Relaxed structures: CaWO4

Films of CaWO4 with (001) faces were cut to different thicknesses. Each has the bulk's composition, and bare surfaces. The in-plane lattice was held at the bulk's, and all atoms relaxed.

The (001) surface of CaWO4 (I41/a), 5.8 Å film, relaxed in PBE (VASP):
12
Lattice="5.3146 0 0 0 5.3146 0 0 0 17.8535" pbc="T T F"
O 1.73 1.533 6.561
O 3.584 3.782 6.561
Ca 0 0 7.607
W 2.657 2.657 7.581
O 3.944 1.657 8.458
O 1.371 3.657 8.458
O 1.371 1 9.396
O 3.944 4.314 9.396
Ca 0 2.657 10.247
W 2.657 0 10.273
O 3.584 1.125 11.293
O 1.73 4.19 11.293

The (001) surface of CaWO4 (I41/a), 8.6 Å film, relaxed in PBE (VASP):
18
Lattice="5.3146 0 0 0 5.3146 0 0 0 20.7345" pbc="T T F"
O 1.762 1.484 6.536
O 3.553 3.83 6.536
W 2.657 2.657 7.538
Ca 0 0 7.597
O 3.968 1.742 8.45
O 1.346 3.573 8.45
O 1.397 0.871 9.4
O 3.918 4.443 9.4
W 2.657 0 10.367
Ca 0 2.657 10.367
O 3.529 1.261 11.335
O 1.786 4.054 11.335
O 0.916 1.311 12.284
O 4.399 4.003 12.284
Ca 2.657 2.657 13.138
W 0 0 13.197
O 4.142 0.895 14.198
O 1.173 4.419 14.198

The (001) surface of CaWO4 (I41/a), 11.5 Å film, relaxed in PBE (VASP):
24
Lattice="5.3146 0 0 0 5.3146 0 0 0 23.6155" pbc="T T F"
O 1.756 1.489 6.527
O 3.559 3.825 6.527
W 2.657 2.657 7.528
Ca 0 0 7.594
O 3.956 1.736 8.451
O 1.359 3.579 8.451
O 1.365 0.864 9.389
O 3.95 4.451 9.389
W 2.657 0 10.333
Ca 0 2.657 10.349
O 3.458 1.271 11.333
O 1.857 4.043 11.333
O 0.8 1.271 12.283
O 4.514 4.043 12.283
W 0 0 13.282
Ca 2.657 2.657 13.267
O 4.022 0.864 14.226
O 1.293 4.451 14.226
O 1.299 1.736 15.164
O 4.016 3.579 15.164
Ca 2.657 0 16.022
W 0 2.657 16.087
O 4.413 1.489 17.088
O 0.902 3.825 17.088
